Relaxed structures: Al2Ge2O7

Films of Al2Ge2O7 with (010) faces were cut to different thicknesses. Each has the bulk's composition, and bare surfaces. Indices refer to the conventional cell of the ordered crystal (P21/c). The in-plane lattice was held at the bulk's, and all atoms relaxed.

Al2Ge2O7 (P21/c), relaxed in PBEsol (Quantum ESPRESSO):
{"group": "P2_1/c", "cell": {"a": 4.984, "b": 9.627, "c": 5.422, "beta": 104.43}, "sites": [["Al", "4e", 0.3353, 0.6907, 0.1626], ["Ge", "4e", 0.1612, 0.1018, 0.8189], ["O", "2a", 0, 0, 0], ["O", "4e", 0.1014, 0.7203, 0.8316], ["O", "4e", 0.3078, 0.5081, 0.1408], ["O", "4e", 0.4305, 0.2118, 0.9978]]}

The (010) surface of Al2Ge2O7 (P21/c), 4.8 Å film, relaxed in r2SCAN (VASP):
11
Lattice="5.3987 -0.0032 0 -1.2409 4.8206 0 0 0 17.2358" pbc="T T F"
O 1.896 0.586 6.691
O 4.007 2.903 6.733
Al 2.601 2.046 7.402
Ge -0.242 4.069 7.4
O 1.177 3.079 8.055
O 0 0 8.618
O 2.981 1.738 9.181
Ge 4.4 0.748 9.836
Al 1.557 2.772 9.834
O 0.151 1.914 10.502
O 2.261 4.232 10.545

The (010) surface of Al2Ge2O7 (P21/c), 4.8 Å film, relaxed in PBEsol (Quantum ESPRESSO):
11
Lattice="5.4215 0.0006 0 -1.2427 4.8266 0 0 0 17.2358" pbc="T T F"
O 1.903 0.583 6.674
O 4.031 2.909 6.717
Al 2.618 2.046 7.399
Ge -0.244 4.075 7.393
O 1.184 3.083 8.051
O 0 0 8.618
O 2.995 1.744 9.185
Ge 4.423 0.752 9.842
Al 1.561 2.781 9.837
O 0.148 1.919 10.519
O 2.276 4.244 10.562

The (010) surface of Al2Ge2O7 (P21/c), 9.6 Å film, relaxed in r2SCAN (VASP):
22
Lattice="5.3987 -0.0032 0 -1.2409 4.8206 0 0 0 22.046" pbc="T T F"
O 2.164 0.367 6.516
O 4.291 2.849 6.608
Al 3.45 1.403 7.169
Ge -0.198 4.141 7.394
O 4.989 0.4 7.954
O 0.655 3.571 8.787
O 2.929 1.595 8.858
Ge 4.251 0.741 9.594
Al 1.197 3.043 10.357
O 2.786 4.077 10.514
O -0.325 1.896 10.649
O 2.375 1.894 11.397
O 0.086 4.079 11.532
Al 3.896 3.041 11.689
Ge 1.552 0.743 12.452
O 0.23 1.597 13.188
O 3.355 3.569 13.259
O 2.289 0.402 14.092
Ge 2.501 4.14 14.652
Al 0.75 1.404 14.877
O 1.591 2.85 15.438
O 4.863 0.365 15.53

The (010) surface of Al2Ge2O7 (P21/c), 9.6 Å film, relaxed in PBEsol (Quantum ESPRESSO):
22
Lattice="5.4215 0.0006 0 -1.2427 4.8266 0 0 0 22.046" pbc="T T F"
O 2.155 0.382 6.506
O 4.304 2.866 6.599
Al 3.454 1.415 7.173
Ge -0.199 4.151 7.392
O 4.997 0.409 7.951
O 0.683 3.578 8.771
O 2.932 1.606 8.873
Ge 4.262 0.739 9.6
Al 1.226 3.032 10.342
O 2.808 4.075 10.521
O -0.307 1.885 10.647
O 2.404 1.885 11.398
O 0.098 4.075 11.525
Al 3.937 3.032 11.704
Ge 1.551 0.739 12.446
O 0.222 1.605 13.173
O 3.393 3.579 13.275
O 2.286 0.409 14.094
Ge 2.512 4.151 14.654
Al 0.743 1.414 14.873
O 1.593 2.865 15.447
O 4.866 0.382 15.54

The (010) surface of Al2Ge2O7 (P21/c), 14.4 Å film, relaxed in r2SCAN (VASP):
33
Lattice="5.3987 -0.0032 0 -1.2409 4.8206 0 0 0 26.8561" pbc="T T F"
O 2.068 0.398 6.549
O 4.157 2.895 6.6
Al 3.337 1.452 7.194
Ge -0.3 4.158 7.399
O 4.918 0.446 7.987
O 0.546 3.47 8.739
O 2.86 1.653 8.891
Ge 4.199 0.829 9.615
Al 1.019 3.171 10.389
O 2.612 4.194 10.529
O -0.471 1.972 10.757
O -0.159 4.313 11.287
O 2.144 2.11 11.489
Al 3.741 3.163 11.591
Ge 1.495 0.759 12.461
O 3.824 3.413 13.319
O 2.699 -0.002 13.428
O 0.334 1.405 13.537
Ge 2.663 4.058 14.395
Al 0.417 1.654 15.265
O 2.014 2.708 15.367
O 4.317 0.504 15.569
O 4.629 2.845 16.099
O 1.546 0.623 16.327
Al 3.139 1.646 16.467
Ge -0.042 3.988 17.241
O 1.297 3.164 17.965
O 3.612 1.347 18.117
O -0.761 4.371 18.869
Ge 4.458 0.659 19.457
Al 0.821 3.365 19.662
O 0.001 1.923 20.256
O 2.09 4.42 20.307

The (010) surface of Al2Ge2O7 (P21/c), 14.4 Å film, relaxed in PBEsol (Quantum ESPRESSO):
33
Lattice="5.4215 0.0006 0 -1.2427 4.8266 0 0 0 26.8561" pbc="T T F"
O 2.048 0.408 6.544
O 4.154 2.912 6.585
Al 3.329 1.463 7.199
Ge -0.316 4.162 7.398
O 4.918 0.457 7.985
O 0.55 3.457 8.721
O 2.857 1.667 8.906
Ge 4.207 0.839 9.62
Al 1.026 3.169 10.381
O 2.617 4.203 10.533
O -0.468 1.968 10.767
O -0.163 4.321 11.274
O 2.156 2.112 11.493
Al 3.758 3.171 11.597
Ge 1.496 0.756 12.461
O 3.864 3.424 13.332
O 2.711 0 13.428
O 0.315 1.403 13.524
Ge 2.683 4.071 14.395
Al 0.421 1.656 15.259
O 2.023 2.715 15.363
O 4.342 0.506 15.583
O 4.647 2.859 16.089
O 1.561 0.625 16.323
Al 3.152 1.658 16.476
Ge -0.028 3.989 17.236
O 1.322 3.16 17.95
O 3.629 1.371 18.135
O -0.739 4.37 18.872
Ge 4.494 0.665 19.458
Al 0.85 3.364 19.658
O 0.025 1.916 20.271
O 2.13 4.419 20.312
